Crystal record: Bi2As2Se3Te3 (R3m)

This crystal was built from Bi2Sb2Se3Te3 (R-3m; itself made from Bi2Te3 by substitution) by rearranging the Sb and Bi atoms into a pattern of space group R3m, then replacing Sb by As.

VASP relaxed the cell in r2SCAN+rVV10, with PBE PAW potentials (As, Se, Te, Bi_d), a 450 eV cutoff, Gaussian smearing of 0.1 eV. That geometry also served for the hybrid HSE06 (VASP). A copy was also relaxed with rev-vdW-DF2 (VASP).

Computing times, on virtual CPUs of a shared Intel Xeon server
Method | k-points | One run
r2SCAN+rVV10 (VASP) | 8×8×8 | 4.3 min on 12 CPUs
rev-vdW-DF2 (VASP) | 8×8×8 | 2.7 min on 6 CPUs
HSE06 (VASP) | 5×5×5 | 47 min on 16 CPUs
One run is the wall time to compute the 10-atom cell from scratch, at fixed geometry with those k-points, plus any analysis of its bands, orbitals and charges, which differs between methods.

Spin-orbit coupling is left out of the properties listed below, though the crystal holds Bi and Te.

The crystal is trigonal (R3m). Its primitive cell in extended XYZ format, in Å:
10
Lattice="2.0468 -3.5452 0 -2.0468 -3.5452 0 0 2.3635 -19.7422" pbc="T T T"
Se 0 -2.363 -16.387
Se 0 -2.363 -9.703
Se 0 -2.363 -3.586
As 0 -4.727 -8.061
As 0 0 -17.688
Bi 0 0 -11.64
Bi 0 -4.727 -1.979
Te 0 -4.727 -19.513
Te 0 -4.727 -13.508
Te 0 0 -6.517

Bi has 3 Se at 2.86 to 3.06 and 3 Te at 3.01 to 3.23 Å.

Property | r2SCAN+rVV10 | HSE06 | rev-vdW-DF2
Band gap (eV) | 0.41 | 0.59 | 0.14
Formation energy (eV/atom) | −0.160 | n/a | −0.160
Volume per atom (Å³) | 28.65 | n/a | 28.45
Harmonic-mean electron mass (m_e) | 0.146 | n/a | n/a
Harmonic-mean hole mass (m_e) | 0.35 | n/a | n/a

In r2SCAN+rVV10 the gap is nearly direct; the valence edge is mainly Te p and Se p.